Crystal record: HfVB4 (Pmmm)

HfVB4 was modelled from VB2 (P6/mmm) by making a 1 + 1 superlattice of V and Hf (10-10) planes.

The geometry is from r2SCAN (our DFT code, 500 eV cutoff) under symmetry constraints. Values from PBEsol (our DFT code) follow a separate relaxation.

Computing times, on virtual CPUs of a shared AMD EPYC server
Method | k-points | One run
r2SCAN (our DFT code) | 13×13×8 | 52 s on 1 CPU
PBEsol (our DFT code) | 13×13×8 | 39 s on 1 CPU
TPSS (VASP) | 13×13×8 | not given
v2-sregTM (VASP) | 13×13×8 | not given
RPA@r2SCAN (VASP) | n/a | not given
PBEsol+DMFT (w2dynamics) | 12×10×6 | not given
One run is the wall time to compute the 6-atom cell from scratch, at fixed geometry with those k-points, plus any analysis of its bands, orbitals and charges, which differs between methods. The RPA's time for a cell covers about twenty starts of its program, on the primitive cell and several k-meshes, which count as one run. DMFT's k-points and times are for primitive cells, which can have fewer atoms, and one run covers its bands and all the iterations of its loop.

The plasma energy is the unscreened one, from the bands' slopes on the Fermi surface, which was sampled on a fine grid of its own, and not on the k-mesh. It is not the plasmon's energy, which is shifted by transitions between bands. Among metals that have been measured, Drude fits to optical data mostly come within 10% of such values for simple and noble metals. They are up to about 40% lower for transition metals and their compounds, and lower still for strongly correlated ones. The mean over directions is a root mean square. Spin-orbit coupling can matter with Hf: in tests on metals with 5d elements, it lowered the plasma energy by 5% typically and 17% at most. The product ρλ of resistivity and mean free path follows from the Fermi surface alone, which was sampled on a fine grid of its own, and not on the k-mesh. It assumes one mean free path λ for all electrons, and gives neither ρ nor λ by itself. The smaller it is, the less resistivity a thin film's or wire's surfaces add. As a guide to real films it is rough: among metals that have been measured, fits to resistivity against thickness match it for some, and are larger for most, at times tenfold. The mean over directions is a harmonic one. Spin-orbit coupling can matter with Hf: in tests on W and Pt, it raised ρλ by 10 to 25%.

The crystal is orthorhombic (Pmmm). Its primitive cell in POSCAR format:
HfVB4
1.0
3.0658 0 0
0 3.2933 0
0 0 5.2888
B Hf V
4 1 1
Direct
0.5 0.5 0.175
0 0.5 0.6608
0 0.5 0.3392
0.5 0.5 0.825
0 0 0
0.5 0 0.5

At 0 K, PBEsol finds an imaginary vibration in a supercell of 192 atoms, which may only come from too few k-points. The RPA's numerical error is about 5 meV per atom in a crystal with a clear gap and 15 in one without, or at times three times that, so it doesn't resolve smaller differences. In RPA@r2SCAN (VASP), at the r2SCAN geometry, this crystal's formation energy from the elements is −0.811 eV/atom.

Property | Method and value
Formation energy (eV/atom) | r2SCAN gives −0.847, PBEsol gives −0.865
Volume per atom (Å³) | r2SCAN gives 8.90, PBEsol gives 8.77
Drude plasma energy (mean over directions), in eV | r2SCAN gives 4.96, PBEsol gives 4.99
Resistivity times mean free path, ρλ (mean over directions), in 10⁻¹⁶ Ω m² | r2SCAN gives 10.1, PBEsol gives 9.9

It has no band gap in r2SCAN, and the states at the Fermi level are mainly V d. Dynamical mean-field theory (PBEsol+DMFT in w2dynamics; U = 4.9 eV and J = 0.64 eV on V d) describes the paramagnet at 600 K. Such results depend on U and J. The paramagnet is a Fermi liquid. It has a mass enhancement of 1.4 and no large unscreened d moment.